Relaxed structures from a DFT study of Cd on Y's site in Y2O3 (Ia-3)

They can include metastable forms and reference structures, such as a clean host or a free molecule. Learned potentials proposed many of the starting structures, and made any amorphous part.

A periodic cell (CdO48Y31, charge -1), relaxed in r2SCAN:
80
Lattice="0 0 -10.6087 0 10.6087 0 10.6087 0 0" pbc="T T T"
Cd 0.005 0.008 -10.603
O 3.813 1.381 -9.561
O 6.794 3.924 -9.571
O 1.491 6.672 -9.571
O 9.049 9.188 -9.509
O 9.506 1.558 -9.189
O 1.047 3.814 -9.23
O 6.344 6.792 -9.233
O 4.278 9.119 -9.229
O 6.669 1.039 -9.118
O 3.931 4.266 -9.112
O 9.225 6.328 -9.125
O 1.417 9.511 -9.059
Y 5.305 2.648 -8.307
Y 10.6 7.975 -8.32
Y 8.313 0.005 -7.977
Y 2.302 5.306 -7.963
Y 7.611 5.298 -7.965
Y 2.99 10.605 -7.966
Y 10.606 2.646 -7.619
Y 5.31 7.963 -7.615
O 1.382 1.048 -6.797
O 9.228 4.262 -6.796
O 3.927 6.349 -6.803
O 6.683 9.569 -6.798
O 4.265 1.5 -6.678
O 6.349 3.81 -6.682
O 1.038 6.796 -6.688
O 9.569 9.116 -6.674
O 6.797 6.679 -6.351
O 9.12 1.381 -6.331
O 1.499 3.933 -6.345
O 3.814 9.229 -6.35
Y 5.303 0 -5.306
Y 10.608 0.001 -5.307
Y 2.647 2.303 -5.304
Y 7.961 2.994 -5.301
Y -0.001 5.305 -5.307
Y 5.302 5.304 -5.307
Y 2.644 7.613 -5.314
Y 7.959 8.305 -5.31
O 6.792 1.379 -4.265
O 3.809 3.928 -4.262
O 9.106 6.674 -4.27
O 1.486 9.228 -4.286
O 1.038 1.492 -3.939
O 9.567 3.812 -3.926
O 4.257 6.798 -3.931
O 6.341 9.107 -3.936
O 3.922 1.04 -3.815
O 6.679 4.259 -3.813
O 1.378 6.346 -3.819
O 9.225 9.559 -3.817
Y 5.297 2.645 -2.998
Y 0.003 7.963 -2.994
Y 7.617 0.003 -2.648
Y 2.995 5.309 -2.649
Y 8.305 5.302 -2.65
Y 2.291 10.6 -2.636
Y 0.004 2.633 -2.295
Y 5.301 7.96 -2.306
O 9.186 1.101 -1.559
O 1.38 4.279 -1.489
O 6.675 6.342 -1.504
O 3.938 9.569 -1.495
O 6.326 1.488 -1.382
O 4.26 3.814 -1.382
O 9.558 6.795 -1.385
O 1.105 9.046 -1.427
O 1.553 1.417 -1.099
O 6.793 9.227 -1.053
O 9.115 3.937 -1.041
O 3.812 6.683 -1.043
Y 7.973 2.293 -0.008
Y 2.645 2.99 -0.004
Y 5.304 5.304 -0.004
Y 10.608 5.305 -0.003
Y 7.962 7.619 0.001
Y 2.633 8.313 0.001
Y 5.303 10.607 -0.001

A periodic cell (CdO48Y31, charge +1, atomic moments summing to 1.8 μB), relaxed in r2SCAN:
80
Lattice="0 0 -10.6087 0 10.6087 0 10.6087 0 0" pbc="T T T"
Y 7.941 2.308 -10.606
Y 2.66 3.006 -10.585
O 3.818 1.383 -9.571
O 6.8 3.928 -9.567
O 1.493 6.692 -9.568
O 9.128 9.23 -9.575
O 9.568 1.482 -9.231
O 1.038 3.819 -9.228
O 6.343 6.808 -9.24
O 4.241 9.119 -9.23
O 6.69 1.043 -9.116
O 3.925 4.265 -9.116
O 9.227 6.366 -9.123
O 1.379 9.571 -9.131
Y 5.309 2.657 -8.302
Y 0.005 7.944 -8.303
Y 2.308 5.311 -7.954
Y 7.607 5.313 -7.957
Y 3.005 0.026 -7.95
Y 8.299 10.602 -7.946
Y 0.025 2.661 -7.606
Y 5.297 7.955 -7.612
O 1.383 1.039 -6.793
O 9.235 4.262 -6.812
O 3.922 6.35 -6.798
O 6.679 9.565 -6.804
O 4.263 1.495 -6.684
O 6.349 3.812 -6.688
O 1.044 6.802 -6.683
O 9.565 9.115 -6.695
O 9.119 1.381 -6.368
O 6.793 6.684 -6.351
O 1.494 3.926 -6.347
O 3.798 9.236 -6.349
Y 10.606 0.001 -5.306
Y 2.656 2.309 -5.3
Y 7.955 2.999 -5.312
Y 5.302 5.303 -5.308
Y 10.606 5.305 -5.308
Y 2.654 7.609 -5.297
Y 7.951 8.299 -5.316
Y 5.302 10.607 -5.306
O 6.806 1.371 -4.267
O 3.812 3.923 -4.261
O 9.111 6.683 -4.266
O 1.486 9.228 -4.247
O 1.043 1.494 -3.919
O 9.565 3.807 -3.931
O 4.26 6.794 -3.926
O 6.345 9.111 -3.928
O 3.927 1.044 -3.809
O 6.684 4.261 -3.817
O 1.371 6.344 -3.803
O 9.224 9.567 -3.82
Y 5.312 2.655 -3.002
Y 10.584 7.945 -3.008
Y 2.307 0.005 -2.668
Y 2.999 5.298 -2.655
Y 8.299 5.294 -2.659
Y 7.602 10.584 -2.665
Y 10.6 2.664 -2.311
Y 5.293 7.952 -2.312
O 9.228 1.036 -1.481
O 1.38 4.241 -1.493
O 6.682 6.346 -1.5
O 3.915 9.567 -1.496
O 6.364 1.488 -1.383
O 4.261 3.798 -1.375
O 9.565 6.791 -1.386
O 1.037 9.128 -1.382
O 1.479 1.379 -1.039
O 9.114 3.916 -1.044
O 3.807 6.68 -1.044
O 6.789 9.225 -1.044
Cd 0 0.001 -0.001
Y 5.304 -0.001 -0.002
Y 0 5.305 -0.004
Y 5.303 5.303 -0.004
Y 7.945 7.603 -0.026
Y 2.664 8.3 -0.009

A periodic cell (CdO48Y31, atomic moments summing to 0.9 μB), relaxed in r2SCAN:
80
Lattice="0 0 -10.6087 0 10.6087 0 10.6087 0 0" pbc="T T T"
Y 2.651 2.993 -10.603
O 3.817 1.382 -9.563
O 6.797 3.925 -9.57
O 1.493 6.68 -9.57
O 9.083 9.206 -9.537
O 9.534 1.523 -9.208
O 1.047 3.817 -9.229
O 6.347 6.8 -9.236
O 4.26 9.122 -9.232
O 6.678 1.04 -9.116
O 3.928 4.263 -9.113
O 9.227 6.347 -9.123
O 1.399 9.537 -9.091
Y 5.309 2.652 -8.305
Y 10.607 7.963 -8.313
Y 2.992 0.009 -7.958
Y 2.305 5.31 -7.959
Y 7.613 5.303 -7.963
Y 8.31 10.608 -7.965
Y 0.007 2.653 -7.617
Y 5.303 7.96 -7.617
O 1.381 1.048 -6.794
O 9.232 4.261 -6.801
O 3.926 6.35 -6.799
O 6.682 9.566 -6.802
O 4.262 1.499 -6.682
O 6.35 3.813 -6.684
O 1.039 6.798 -6.686
O 9.566 9.113 -6.682
O 6.795 6.682 -6.355
O 3.808 9.233 -6.35
O 9.12 1.379 -6.348
O 1.498 3.93 -6.348
Y 5.304 0 -5.308
Y 2.651 2.306 -5.3
Y 7.959 2.995 -5.307
Y -0.001 5.303 -5.306
Y 5.304 5.305 -5.306
Y 2.646 7.614 -5.309
Y 7.955 8.301 -5.311
Y 0 10.608 -5.307
O 6.799 1.375 -4.263
O 3.812 3.927 -4.261
O 9.109 6.678 -4.267
O 1.487 9.229 -4.264
O 1.04 1.494 -3.931
O 9.566 3.809 -3.928
O 4.255 6.796 -3.93
O 6.343 9.11 -3.933
O 3.925 1.041 -3.813
O 6.68 4.256 -3.815
O 1.374 6.348 -3.812
O 9.225 9.561 -3.821
Y 5.302 2.647 -2.997
Y 10.597 7.956 -2.997
Y 2.993 5.304 -2.651
Y 8.301 5.3 -2.655
Y 7.614 10.598 -2.654
Y 2.297 0.001 -2.648
Y -0.001 2.646 -2.3
Y 5.299 7.956 -2.31
O 9.206 1.072 -1.524
O 1.379 4.262 -1.489
O 6.677 6.344 -1.501
O 3.928 9.566 -1.498
O 6.347 1.488 -1.382
O 4.26 3.809 -1.378
O 9.56 6.79 -1.385
O 1.074 9.083 -1.406
O 1.521 1.401 -1.074
O 9.112 3.928 -1.045
O 3.809 6.682 -1.046
O 6.789 9.226 -1.05
Y 5.303 0 -0.003
Cd 10.608 0 -0.002
Y 7.962 2.298 0.001
Y 5.303 5.304 -0.002
Y 10.607 5.303 -0.002
Y 7.956 7.615 -0.012
Y 2.645 8.309 -0.005

A periodic cell (CdO48Y31, charge -3), relaxed in r2SCAN:
80
Lattice="0 0 -10.6087 0 10.6087 0 10.6087 0 0" pbc="T T T"
Y 2.679 8.277 -10.553
Y 5.319 10.607 -10.587
O 6.799 3.907 -9.58
O 1.523 6.643 -9.553
O 3.797 1.378 -9.544
O 9.419 1.613 -9.168
O 1.076 3.79 -9.232
O 6.341 6.755 -9.235
O 4.327 9.126 -9.195
O 6.648 1.055 -9.096
O 3.947 4.262 -9.115
O 9.256 6.258 -9.134
O 8.724 8.979 -9.128
O 1.442 9.417 -9.006
Y 5.305 2.642 -8.303
Y 10.569 7.989 -8.295
Y 2.318 5.296 -7.968
Y 7.626 5.285 -7.985
Y 2.97 10.582 -7.974
Y 8.283 0.06 -7.937
Y 10.59 2.64 -7.646
Y 5.362 7.97 -7.615
O 1.387 1.066 -6.82
O 9.228 4.263 -6.788
O 3.951 6.346 -6.807
O 4.269 1.493 -6.674
O 6.355 3.801 -6.671
O 1.046 6.793 -6.701
O 6.681 9.594 -6.744
O 9.627 9.132 -6.605
O 6.823 6.674 -6.352
O 9.138 1.415 -6.287
O 1.505 3.938 -6.349
O 3.83 9.218 -6.349
Y 0.01 0.024 -5.297
Y 2.653 2.309 -5.316
Y 7.98 2.997 -5.259
Y 0.003 5.326 -5.323
Y 5.321 5.309 -5.301
Y 2.639 7.617 -5.321
Y 7.982 8.324 -5.31
Y 5.299 10.601 -5.285
O 6.767 1.376 -4.28
O 3.814 3.939 -4.266
O 9.108 6.687 -4.276
O 1.486 9.245 -4.348
O 1.068 1.516 -3.968
O 9.604 3.869 -3.939
O 1.386 6.333 -3.852
O 4.27 6.811 -3.937
O 6.343 9.094 -3.925
O 9.213 9.584 -3.863
O 3.918 1.034 -3.819
O 6.686 4.259 -3.798
Y 5.299 2.625 -2.995
Y 10.596 7.995 -2.969
Y 3.009 5.35 -2.642
Y 8.332 5.301 -2.637
Y 2.324 10.564 -2.619
Y 7.65 10.584 -2.614
Y 0.067 2.674 -2.337
Y 5.309 7.971 -2.288
O 8.989 1.481 -1.899
O 1.47 8.736 -1.617
O 1.425 4.321 -1.485
O 6.693 6.333 -1.515
O 4.01 9.612 -1.48
O 6.266 1.473 -1.365
O 4.271 3.82 -1.394
O 9.597 6.746 -1.409
O 1.614 1.44 -1.194
O 9.142 4.003 -0.996
O 3.872 6.672 -1.017
O 6.752 9.2 -1.024
Cd 10.158 10.143 -0.466
Y 7.997 2.314 -0.052
Y 2.648 2.965 -0.028
Y 0.033 5.311 -0.001
Y 5.333 5.288 -0.01
Y 8.004 7.641 -0.026

A periodic cell (CdO48Y31, charge -2, atomic moments summing to 0.6 μB), relaxed in r2SCAN:
80
Lattice="0 0 -10.6087 0 10.6087 0 10.6087 0 0" pbc="T T T"
Y 2.663 8.29 -10.583
Y 5.315 10.607 -10.602
O 3.806 1.376 -9.557
O 6.795 3.918 -9.576
O 1.509 6.654 -9.564
O 8.913 9.098 -9.333
O 9.476 1.557 -9.2
O 1.061 3.798 -9.235
O 6.345 6.777 -9.237
O 4.303 9.123 -9.214
O 6.662 1.047 -9.11
O 3.936 4.26 -9.118
O 9.243 6.294 -9.13
O 1.419 9.467 -9.055
Y 5.304 2.643 -8.308
Y 10.593 7.979 -8.303
Y 8.299 0.028 -7.956
Y 2.311 5.296 -7.967
Y 7.62 5.293 -7.978
Y 2.974 10.591 -7.978
Y 10.6 2.632 -7.645
Y 5.331 7.963 -7.617
O 1.385 1.052 -6.812
O 9.23 4.259 -6.799
O 3.938 6.343 -6.805
O 6.683 9.575 -6.777
O 4.268 1.492 -6.683
O 6.352 3.804 -6.681
O 1.044 6.787 -6.693
O 9.594 9.12 -6.641
O 1.5 3.928 -6.351
O 6.81 6.676 -6.353
O 3.821 9.221 -6.351
O 9.132 1.397 -6.316
Y 0.006 0.008 -5.304
Y 2.652 2.303 -5.315
Y 7.972 2.994 -5.288
Y 0.001 5.308 -5.317
Y 5.314 5.304 -5.306
Y 2.641 7.612 -5.317
Y 7.972 8.31 -5.31
Y 5.303 10.601 -5.302
O 6.786 1.373 -4.275
O 3.814 3.93 -4.268
O 9.108 6.678 -4.276
O 1.488 9.233 -4.316
O 1.056 1.501 -3.957
O 9.583 3.834 -3.935
O 4.265 6.802 -3.935
O 6.344 9.099 -3.933
O 3.927 1.035 -3.823
O 6.685 4.257 -3.809
O 1.383 6.335 -3.834
O 9.223 9.573 -3.843
Y 5.302 2.633 -2.999
Y 10.603 7.976 -2.983
Y 3.003 5.323 -2.647
Y 8.319 5.3 -2.647
Y 2.317 10.585 -2.632
Y 7.636 10.595 -2.634
Y 0.037 2.655 -2.321
Y 5.309 7.963 -2.3
O 9.109 1.277 -1.704
O 1.405 4.295 -1.488
O 6.686 6.335 -1.512
O 1.286 8.906 -1.513
O 3.979 9.587 -1.49
O 6.304 1.481 -1.377
O 4.267 3.811 -1.389
O 9.581 6.768 -1.396
O 1.566 1.41 -1.144
O 9.129 3.97 -1.024
O 3.843 6.675 -1.035
O 6.777 9.215 -1.038
Cd 10.403 10.393 -0.216
Y 7.988 2.308 -0.025
Y 2.641 2.965 -0.019
Y 0.017 5.306 -0.004
Y 5.317 5.293 -0.009
Y 7.985 7.627 -0.016

A periodic cell (CdO48Y31, charge -1), relaxed in r2SCAN:
80
Lattice="0 0 -10.6087 0 10.6087 0 10.6087 0 0" pbc="T T T"
Y 0.012 0.002 -10.599
Y 5.298 5.309 -10.604
Y 7.95 7.612 -10.608
Y 2.655 8.313 -10.594
Y 5.288 10.602 -10.583
O 3.87 1.437 -9.66
O 6.795 3.925 -9.573
O 1.492 6.674 -9.571
O 9.104 9.23 -9.568
O 4.312 9.039 -9.285
O 9.563 1.497 -9.234
O 1.037 3.813 -9.234
O 6.357 6.787 -9.228
O 1.343 9.535 -9.15
O 6.694 1.04 -9.115
O 3.918 4.277 -9.118
O 9.233 6.345 -9.121
Y 5.284 2.632 -8.312
Y 0.006 7.965 -8.304
Y 8.303 -0.001 -7.959
Y 2.302 5.305 -7.959
Y 7.605 5.305 -7.959
Cd 2.971 10.606 -7.957
Y 0.008 2.644 -7.614
Y 5.286 7.979 -7.606
O 1.344 1.074 -6.767
O 9.233 4.264 -6.798
O 3.919 6.333 -6.799
O 6.694 9.569 -6.802
O 6.359 3.823 -6.69
O 1.037 6.796 -6.684
O 9.564 9.113 -6.683
O 4.316 1.574 -6.631
O 9.104 1.378 -6.349
O 1.492 3.936 -6.346
O 6.795 6.685 -6.344
O 3.865 9.175 -6.261
Y 0.011 -0.001 -5.318
Y 5.288 0.008 -5.334
Y 2.656 2.296 -5.325
Y 7.951 2.998 -5.311
Y -0.001 5.304 -5.306
Y 5.298 5.299 -5.314
Y 2.657 7.614 -5.308
Y 7.949 8.307 -5.306
O 6.801 1.385 -4.257
O 3.807 3.927 -4.26
O 9.109 6.682 -4.263
O 1.484 9.226 -4.258
O 1.036 1.489 -3.922
O 9.56 3.812 -3.928
O 4.261 6.788 -3.924
O 6.347 9.117 -3.929
O 3.92 1.043 -3.805
O 6.679 4.262 -3.813
O 1.368 6.345 -3.805
O 9.226 9.564 -3.812
Y 5.3 2.646 -3
Y 10.605 7.962 -2.999
Y 2.301 0 -2.655
Y 7.603 0 -2.655
Y 2.997 5.304 -2.654
Y 8.298 5.304 -2.654
Y 10.605 2.648 -2.31
Y 5.299 7.962 -2.309
O 9.225 1.046 -1.498
O 1.37 4.263 -1.503
O 6.678 6.346 -1.496
O 3.92 9.565 -1.504
O 6.348 1.492 -1.382
O 4.261 3.82 -1.385
O 9.561 6.797 -1.38
O 1.037 9.12 -1.387
O 1.483 1.383 -1.051
O 6.801 9.223 -1.055
O 9.11 3.927 -1.046
O 3.806 6.682 -1.048
Y 7.949 2.302 -0.004
Y 2.657 2.994 -0.001
Y -0.001 5.304 -0.002

A periodic cell (CdO48Y31, charge +1, atomic moments summing to 1.7 μB), relaxed in r2SCAN:
80
Lattice="0 0 -10.6087 0 10.6087 0 10.6087 0 0" pbc="T T T"
O 3.825 1.387 -9.595
O 6.797 3.94 -9.574
O 1.482 6.693 -9.567
O 9.146 9.236 -9.57
O 9.568 1.502 -9.235
O 1.036 3.822 -9.235
O 6.319 6.833 -9.235
O 4.274 9.098 -9.225
O 6.692 1.043 -9.124
O 3.92 4.262 -9.125
O 9.214 6.351 -9.106
O 1.401 9.576 -9.117
Y 5.318 2.664 -8.35
Y 10.606 7.946 -8.289
Cd 2.979 0.001 -7.96
Y 8.316 0.001 -7.959
Y 2.302 5.305 -7.958
Y 7.608 5.305 -7.959
Y 10.605 2.664 -7.631
Y 5.317 7.947 -7.567
O 1.399 1.038 -6.801
O 9.213 4.256 -6.81
O 3.92 6.346 -6.793
O 6.693 9.566 -6.794
O 4.269 1.504 -6.697
O 6.319 3.775 -6.682
O 1.035 6.788 -6.683
O 9.569 9.108 -6.682
O 1.482 3.918 -6.351
O 9.145 1.373 -6.344
O 6.797 6.668 -6.345
O 3.826 9.219 -6.321
Y 2.626 2.312 -5.286
Y 7.963 2.99 -5.303
Y 5.295 5.298 -5.297
Y 10.597 5.3 -5.306
Y 2.63 7.598 -5.3
Y 7.966 8.293 -5.303
Y 0.004 10.58 -5.301
Y 5.325 10.588 -5.292
O 6.796 1.375 -4.269
O 3.803 3.919 -4.268
O 9.114 6.68 -4.259
O 1.496 9.222 -4.252
O 1.036 1.49 -3.938
O 9.562 3.808 -3.931
O 4.254 6.802 -3.931
O 6.349 9.113 -3.928
O 3.926 1.042 -3.829
O 6.678 4.256 -3.816
O 1.37 6.339 -3.814
O 9.232 9.563 -3.814
Y 5.303 2.654 -2.999
Y 10.604 7.95 -2.993
Y 2.311 0 -2.655
Y 7.617 0 -2.655
Y 2.996 5.305 -2.655
Y 8.293 5.304 -2.654
Y 10.604 2.658 -2.314
Y 5.302 7.955 -2.312
O 9.232 1.044 -1.494
O 1.371 4.271 -1.497
O 6.679 6.352 -1.492
O 3.927 9.567 -1.479
O 6.348 1.497 -1.382
O 4.252 3.809 -1.379
O 9.56 6.801 -1.376
O 1.036 9.12 -1.37
O 1.497 1.387 -1.058
O 9.114 3.929 -1.049
O 3.804 6.69 -1.041
O 6.797 9.234 -1.043
Y 0.004 0.03 -0.009
Y 5.327 0.019 -0.017
Y 7.965 2.314 -0.006
Y 2.628 3.011 -0.008
Y 5.294 5.308 -0.012
Y 10.597 5.31 -0.003
Y 7.963 7.621 -0.006
Y 2.628 8.298 -0.021

A periodic cell (CdO48Y31, atomic moments summing to 0.9 μB), relaxed in r2SCAN:
80
Lattice="0 0 -10.6087 0 10.6087 0 10.6087 0 0" pbc="T T T"
Y 5.292 0.018 -10.606
O 3.854 1.427 -9.654
O 6.79 3.934 -9.579
O 1.479 6.685 -9.572
O 9.132 9.233 -9.573
O 9.562 1.5 -9.241
O 1.033 3.818 -9.241
O 6.332 6.815 -9.234
O 4.262 9.078 -9.243
O 6.693 1.04 -9.125
O 3.915 4.275 -9.129
O 9.217 6.349 -9.115
O 1.37 9.564 -9.132
Y 5.286 2.64 -8.338
Y 10.605 7.945 -8.294
Y 2.301 5.303 -7.964
Y 7.597 5.304 -7.964
Cd 2.947 10.599 -7.963
Y 8.307 10.607 -7.963
Y 10.608 2.661 -7.635
Y 5.288 7.964 -7.58
O 1.375 1.043 -6.799
O 9.219 4.256 -6.813
O 3.916 6.328 -6.798
O 6.695 9.566 -6.8
O 4.272 1.536 -6.671
O 6.338 3.797 -6.694
O 1.033 6.788 -6.687
O 9.562 9.105 -6.686
O 9.136 1.371 -6.353
O 1.482 3.92 -6.356
O 6.788 6.675 -6.349
O 3.856 9.178 -6.272
Y 2.648 2.303 -5.311
Y 7.949 2.987 -5.315
Y 5.291 5.292 -5.311
Y 10.602 5.3 -5.309
Y 2.651 7.607 -5.308
Y 7.95 8.297 -5.309
Y 0.005 10.581 -5.307
Y 5.293 10.596 -5.324
O 6.797 1.376 -4.268
O 3.801 3.919 -4.267
O 9.108 6.678 -4.266
O 1.484 9.219 -4.252
O 1.032 1.486 -3.943
O 9.553 3.808 -3.939
O 4.258 6.784 -3.926
O 6.347 9.114 -3.93
O 3.92 1.042 -3.816
O 6.677 4.253 -3.821
O 1.363 6.34 -3.811
O 9.227 9.562 -3.82
Y 5.297 2.647 -3.003
Y 10.601 7.949 -2.998
Y 2.989 5.301 -2.66
Y 8.289 5.304 -2.66
Y 2.307 10.607 -2.66
Y 7.604 10.606 -2.66
Y 10.602 2.655 -2.323
Y 5.298 7.958 -2.314
O 9.226 1.043 -1.5
O 1.362 4.265 -1.507
O 6.675 6.351 -1.497
O 3.918 9.561 -1.496
O 6.347 1.492 -1.387
O 4.258 3.821 -1.391
O 9.553 6.797 -1.38
O 1.032 9.117 -1.377
O 1.482 1.385 -1.067
O 9.107 3.926 -1.056
O 3.798 6.686 -1.051
O 6.795 9.231 -1.051
Y 0.001 0.021 -0.013
Y 7.95 2.309 -0.009
Y 2.65 2.996 -0.01
Y 5.289 5.311 -0.008
Y 10.599 5.303 -0.009
Y 7.95 7.619 -0.008
Y 2.641 8.302 -0.009

A periodic cell (CdO48Y31, charge -3), relaxed in r2SCAN:
80
Lattice="0 0 -10.6087 0 10.6087 0 10.6087 0 0" pbc="T T T"
Y 5.277 5.33 -10.584
Y 7.945 7.612 -10.586
Y 2.672 8.345 -10.595
Y 5.278 10.592 -10.552
O 3.963 1.515 -9.79
O 6.783 3.927 -9.578
O 1.507 6.68 -9.591
O 9.084 9.237 -9.579
O 1.266 9.529 -9.371
O 9.561 1.517 -9.268
O 1.025 3.828 -9.25
O 4.373 8.984 -9.306
O 6.369 6.771 -9.207
O 6.71 1.044 -9.113
O 3.905 4.283 -9.114
O 9.243 6.342 -9.112
Y 5.245 2.588 -8.322
Y 0.067 8.002 -8.287
Y 8.32 0.01 -7.972
Y 2.282 5.311 -7.959
Y 7.595 5.308 -7.955
Y 10.587 2.684 -7.634
Y 5.278 7.997 -7.555
Cd 2.451 9.936 -7.432
O 1.29 1.241 -6.774
O 9.214 4.274 -6.782
O 3.901 6.298 -6.812
O 6.736 9.602 -6.826
O 6.357 3.826 -6.697
O 0.948 6.686 -6.7
O 9.537 9.112 -6.7
O 4.365 1.57 -6.592
O 9.088 1.383 -6.359
O 1.501 3.957 -6.336
O 6.807 6.682 -6.339
O 4.32 8.882 -5.77
Y 2.675 2.292 -5.363
Y 2.615 7.646 -5.358
Y 0.087 10.573 -5.381
Y 5.357 0.038 -5.314
Y 7.944 3.001 -5.316
Y 5.282 5.311 -5.313
Y 10.607 5.288 -5.297
Y 7.957 8.317 -5.309
O 3.806 3.92 -4.265
O 9.101 6.68 -4.257
O 6.841 1.407 -4.217
O 1.503 9.215 -4.201
O 1.058 1.484 -3.926
O 9.543 3.803 -3.918
O 4.284 6.721 -3.879
O 6.459 9.123 -3.87
O 3.945 1.062 -3.79
O 6.677 4.271 -3.809
O 1.369 6.344 -3.814
O 9.269 9.584 -3.832
Y 5.302 2.652 -2.982
Y 0.003 7.972 -3.01
Y 2.318 0.01 -2.662
Y 3.008 5.314 -2.664
Y 8.289 5.316 -2.653
Y 7.627 10.608 -2.644
Y 0.007 2.654 -2.328
Y 5.306 7.97 -2.338
O 9.22 1.09 -1.532
O 1.36 4.278 -1.518
O 6.675 6.345 -1.485
O 3.937 9.57 -1.517
O 6.363 1.493 -1.385
O 4.265 3.847 -1.392
O 9.555 6.811 -1.38
O 1.036 9.134 -1.447
O 1.476 1.4 -1.066
O 9.108 3.946 -1.045
O 3.805 6.688 -1.047
O 6.82 9.223 -1.041
Y 10.587 0.005 -0.058
Y 7.932 2.318 -0.01
Y 2.661 2.996 -0.007
Y 0.004 5.328 -0.003

A periodic cell (CdO48Y31, charge -2, atomic moments summing to 0.6 μB), relaxed in r2SCAN:
80
Lattice="0 0 -10.6087 0 10.6087 0 10.6087 0 0" pbc="T T T"
Y 2.615 2.97 -10.561
Y 5.285 5.301 -10.601
Y 7.946 7.608 -10.604
Y 2.663 8.31 -10.579
Y 5.345 10.57 -10.597
Y 0.062 0.03 -10.548
O 4.088 1.537 -9.865
O 6.802 3.927 -9.577
O 1.495 6.659 -9.578
O 9.096 9.228 -9.562
O 4.308 9.075 -9.284
O 9.542 1.5 -9.222
O 0.987 3.884 -9.222
O 6.347 6.789 -9.223
O 6.727 1.022 -9.106
O 3.912 4.286 -9.103
O 9.217 6.339 -9.125
O 1.309 9.424 -9.15
Y 5.303 2.627 -8.332
Y 10.597 7.936 -8.289
Cd 2.751 0.34 -8.238
Y 2.292 5.302 -7.954
Y 7.599 5.306 -7.956
Y 8.317 10.602 -7.947
Y 0.058 2.606 -7.63
Y 5.25 8.011 -7.598
O 9.244 4.258 -6.808
O 3.911 6.329 -6.798
O 6.699 9.57 -6.805
O 4.318 1.586 -6.651
O 6.364 3.831 -6.696
O 1.029 6.784 -6.673
O 9.562 9.097 -6.661
O 1.298 1.061 -6.626
O 9.096 1.374 -6.338
O 1.503 3.928 -6.333
O 6.784 6.686 -6.341
O 3.903 9.145 -6.201
Y 5.27 0.01 -5.359
Y 2.656 2.276 -5.315
Y 7.951 2.999 -5.321
Y 0.001 5.288 -5.306
Y 5.288 5.291 -5.319
Y 2.657 7.619 -5.307
Y 7.936 8.298 -5.3
Y 10.596 10.6 -5.271
O 6.806 1.389 -4.262
O 3.806 3.921 -4.256
O 9.107 6.671 -4.265
O 1.476 9.215 -4.244
O 1.034 1.479 -3.881
O 9.559 3.801 -3.925
O 4.259 6.773 -3.919
O 6.348 9.119 -3.93
O 3.927 1.041 -3.8
O 6.676 4.263 -3.815
O 1.365 6.332 -3.794
O 9.216 9.539 -3.788
Y 5.301 2.642 -2.986
Y 0 7.954 -2.987
Y 7.612 0.002 -2.662
Y 8.294 5.299 -2.656
Y 3.001 5.291 -2.643
Y 2.313 10.6 -2.646
Y 10.607 2.641 -2.298
Y 5.303 7.952 -2.322
O 9.245 1.033 -1.482
O 1.366 4.261 -1.493
O 6.675 6.333 -1.496
O 3.939 9.549 -1.512
O 6.391 1.486 -1.403
O 4.257 3.827 -1.386
O 9.549 6.801 -1.384
O 1.047 9.122 -1.383
O 1.498 1.385 -1.078
O 6.829 9.203 -1.083
O 9.103 3.928 -1.047
O 3.807 6.679 -1.044
Y 7.957 2.296 -0.002
Y 10.603 5.316 -0.006
